Relaxed structures: RhPd8

Biaxial strain was applied to RhPd8 in the (001) plane. Positive strain is tensile. The atoms and the rest of the lattice relaxed, so that the only stress is the imposed one.

RhPd8 (I4/mmm), +0.75% biaxial strain in the (001) plane, relaxed in r2SCAN (VASP):
{"group": "I4/mmm", "cell": {"a": 8.34, "c": 3.856}, "sites": [["Pd", "8h", 0.1653, 0.1653, 0.5], ["Pd", "8i", 0, 0.3318, 0], ["Rh", "2a", 0, 0, 0]]}

RhPd8 (I4/mmm), +0.75% biaxial strain in the (001) plane, relaxed in PBEsol (VASP):
{"group": "I4/mmm", "cell": {"a": 8.261, "c": 3.819}, "sites": [["Pd", "8h", 0.1654, 0.1654, 0.5], ["Pd", "8i", 0, 0.3319, 0], ["Rh", "2a", 0, 0, 0]]}

RhPd8 (I4/mmm), +1.5% biaxial strain in the (001) plane, relaxed in r2SCAN (VASP):
{"group": "I4/mmm", "cell": {"a": 8.402, "c": 3.812}, "sites": [["Pd", "8h", 0.1652, 0.1652, 0.5], ["Pd", "8i", 0, 0.3318, 0], ["Rh", "2a", 0, 0, 0]]}

RhPd8 (I4/mmm), +1.5% biaxial strain in the (001) plane, relaxed in PBEsol (VASP):
{"group": "I4/mmm", "cell": {"a": 8.322, "c": 3.777}, "sites": [["Pd", "8h", 0.1653, 0.1653, 0.5], ["Pd", "8i", 0, 0.3319, 0], ["Rh", "2a", 0, 0, 0]]}

RhPd8 (I4/mmm), +2.25% biaxial strain in the (001) plane, relaxed in r2SCAN (VASP):
{"group": "I4/mmm", "cell": {"a": 8.464, "c": 3.769}, "sites": [["Pd", "8h", 0.1651, 0.1651, 0.5], ["Pd", "8i", 0, 0.3318, 0], ["Rh", "2a", 0, 0, 0]]}

RhPd8 (I4/mmm), +2.25% biaxial strain in the (001) plane, relaxed in PBEsol (VASP):
{"group": "I4/mmm", "cell": {"a": 8.384, "c": 3.735}, "sites": [["Pd", "8h", 0.1652, 0.1652, 0.5], ["Pd", "8i", 0, 0.3319, 0], ["Rh", "2a", 0, 0, 0]]}

RhPd8 (I4/mmm), +2.25% biaxial strain in the (001) plane, other dimensions held, relaxed in r2SCAN (VASP):
{"group": "I4/mmm", "cell": {"a": 8.464, "c": 3.899}, "sites": [["Pd", "8h", 0.165, 0.165, 0.5], ["Pd", "8i", 0, 0.3314, 0], ["Rh", "2a", 0, 0, 0]]}

RhPd8 (I4/mmm), +2.25% biaxial strain in the (001) plane, other dimensions held, relaxed in PBEsol (VASP):
{"group": "I4/mmm", "cell": {"a": 8.384, "c": 3.86}, "sites": [["Pd", "8h", 0.1651, 0.1651, 0.5], ["Pd", "8i", 0, 0.3316, 0], ["Rh", "2a", 0, 0, 0]]}
